Relaxed structures: Ga4N3As

A uniaxial stress strained Ga4N3As along [1-100]. Positive strain is tensile. Indices refer to the conventional cell of the ordered crystal (P3m1). The atoms and the rest of the lattice relaxed, so that the only stress is the imposed one.

Ga4N3As (P3m1), -3% uniaxial strain along [1-100], relaxed in LDA (VASP):
{"group": "Cm", "cell": {"a": 5.554, "b": 3.33, "c": 11.381, "beta": 90.61}, "sites": [["As", "2a", 0.0159, 0, 0.0729], ["Ga", "2a", 0.0023, 0, 0.7338], ["Ga", "2a", 0.1625, 0.5, 0.5111], ["Ga", "2a", 0.1719, 0.5, 0.9554], ["Ga", "2a", 0.4916, 0.5, 0.2888], ["N", "2a", 0.0011, 0, 0.5629], ["N", "2a", 0.1555, 0.5, 0.339], ["N", "2a", 0.1659, 0.5, 0.7862]]}

Ga4N3As (P3m1), -1.5% uniaxial strain along [1-100], relaxed in LDA (VASP):
{"group": "Cm", "cell": {"a": 5.64, "b": 3.317, "c": 11.345, "beta": 90.17}, "sites": [["As", "2a", 0.0049, 0, 0.072], ["Ga", "2a", 0.001, 0, 0.7341], ["Ga", "2a", 0.1655, 0.5, 0.5114], ["Ga", "2a", 0.1672, 0.5, 0.9558], ["Ga", "2a", 0.4979, 0.5, 0.2892], ["N", "2a", 0.0011, 0, 0.5626], ["N", "2a", 0.163, 0.5, 0.3387], ["N", "2a", 0.166, 0.5, 0.7861]]}

Ga4N3As (P3m1), +1.5% uniaxial strain along [1-100], relaxed in LDA (VASP):
{"group": "Cm", "cell": {"a": 5.812, "b": 3.299, "c": 11.236, "beta": 90.05}, "sites": [["As", "2a", 0.0031, 0, 0.0703], ["Ga", "2a", 0.0006, 0, 0.7353], ["Ga", "2a", 0.3322, 0, 0.9575], ["Ga", "2a", 0.3329, 0, 0.5118], ["Ga", "2a", 0.4994, 0.5, 0.2892], ["N", "2a", 0.0012, 0, 0.5621], ["N", "2a", 0.3315, 0, 0.3376], ["N", "2a", 0.3325, 0, 0.7862]]}

Ga4N3As (P3m1), +3% uniaxial strain along [1-100], relaxed in LDA (VASP):
{"group": "Cm", "cell": {"a": 5.897, "b": 3.289, "c": 11.186, "beta": 90.12}, "sites": [["As", "2a", 0.0058, 0, 0.0697], ["Ga", "2a", 0.0012, 0, 0.7358], ["Ga", "2a", 0.3311, 0, 0.9583], ["Ga", "2a", 0.3327, 0, 0.5119], ["Ga", "2a", 0.4986, 0.5, 0.2891], ["N", "2a", 0.0024, 0, 0.5618], ["N", "2a", 0.3296, 0, 0.3371], ["N", "2a", 0.332, 0, 0.7862]]}

Ga4N3As (P3m1), +3% uniaxial strain along [1-100], other dimensions held, relaxed in LDA (VASP):
{"group": "Cm", "cell": {"a": 5.897, "b": 3.306, "c": 11.305, "beta": 90.0}, "sites": [["As", "2a", 0.0043, 0, 0.9308], ["Ga", "2a", 0.0008, 0, 0.2647], ["Ga", "2a", 0.3311, 0, 0.0424], ["Ga", "2a", 0.3331, 0, 0.4882], ["Ga", "2a", 0.4993, 0.5, 0.7106], ["N", "2a", 0.002, 0, 0.4377], ["N", "2a", 0.3307, 0, 0.6622], ["N", "2a", 0.332, 0, 0.2135]]}
